Relaxed structures: BiAlO3

Hydrostatic pressure was applied to BiAlO3. The atoms and the lattice relaxed at each pressure.

BiAlO3 (R3m), at 2.5 GPa, relaxed in PBEsol (VASP):
{"group": "R3m", "cell": {"a": 5.327, "c": 6.654}, "sites": [["Al", "3a", 0, 0, 0.9485], ["Bi", "3a", 0, 0, 0.4996], ["O", "9b", 0.0107, 0.5054, 0.4264]]}

BiAlO3 (R3m), at 5 GPa, relaxed in PBEsol (VASP):
{"group": "R3m", "cell": {"a": 5.301, "c": 6.608}, "sites": [["Al", "3a", 0, 0, 0.9483], ["Bi", "3a", 0, 0, 0.4966], ["O", "9b", 0.0104, 0.5052, 0.4274]]}

BiAlO3 (R3m), at 7.5 GPa, relaxed in PBEsol (VASP):
{"group": "R3m", "cell": {"a": 5.276, "c": 6.567}, "sites": [["Al", "3a", 0, 0, 0.9482], ["Bi", "3a", 0, 0, 0.4937], ["O", "9b", 0.01, 0.505, 0.4284]]}
